Co3Zn (R-3m)

The starting structure is a calculated one from the Alexandria database (agm003163810).

Method
VASP relaxed the cell in PBEsol, with PBE PAW potentials (Co, Zn), a 500 eV cutoff, Gaussian smearing of 0.1 eV. A copy was also relaxed with the machine-learned potential PET-OMat-S.

Computing times, on virtual CPUs of a shared Intel Xeon server
Method | k-points | One run
PBEsol (VASP) | 18×18×18 | not given
r2SCAN (VASP) | 18×18×18 | not given
PET-OMat-S | n/a | under 1 s on 1 CPU
PBEsol+DMFT (w2dynamics) | 18×18×18 | 15 min on 8 CPUs
One run is the wall time to compute the 4-atom cell from scratch, at fixed geometry with those k-points, plus any analysis of its bands, orbitals and charges, which differs between methods. DMFT's k-points and times are for primitive cells, which can have fewer atoms, and one run covers its bands and all the iterations of its loop.

The anisotropy is the energy with the spins across an axis, as a mean over such directions, less that with them along it. Here that axis is the crystal's main axis of symmetry. It is the spin-orbit part alone, with no dipolar or shape energy, for a perfectly ordered crystal at 0 K, from the magnetic force theorem on a finer k-mesh than the one listed (in the first method, 29×29×29). In tests on 17 metals, PBEsol gave the measured sign for 16, but came within a factor of two for only 10. Bulk Co3Zn was computed with parallel spins. At its relaxed geometry under PBEsol, one antiparallel start ends about 145 meV per magnetic atom higher, and no other order was tried.

Structure
data_Co3Zn
_symmetry_space_group_name_H-M 'R-3m'
_symmetry_Int_Tables_number 166
_cell_length_a 2.5
_cell_length_b 2.5
_cell_length_c 24.305
_cell_angle_alpha 90
_cell_angle_beta 90
_cell_angle_gamma 120
loop_
_atom_site_label
_atom_site_fract_x
_atom_site_fract_y
_atom_site_fract_z
Co1 0 0 0
Co2 0 0 0.2536
Zn1 0 0 0.5

Properties
Property | Method and value
Formation energy (eV/atom) | PBEsol gives 0.031, PET-OMat-S gives 0.033
Spin moment per atom (μB) | PBEsol gives 1.10
Volume per atom (Å³) | PBEsol gives 10.96, PET-OMat-S gives 11.54
Magnetocrystalline anisotropy (positive for an easy axis), in meV/atom | PBEsol gives 0.054

It has no band gap in PBEsol, and the states at the Fermi level are mainly Co d. Dynamical mean-field theory (PBEsol+DMFT in w2dynamics; U = 7.3 eV and J = 0.88 eV on Co d) describes the paramagnet at 600 K. Such results depend on U and J. The paramagnet is a Fermi liquid. It has a mass enhancement of 2.1 and no large unscreened d moment.

Stability
At 0 K, PET-OMat-S finds no imaginary vibration in a supercell of 64 atoms. In PBEsol it is unstable against its elements.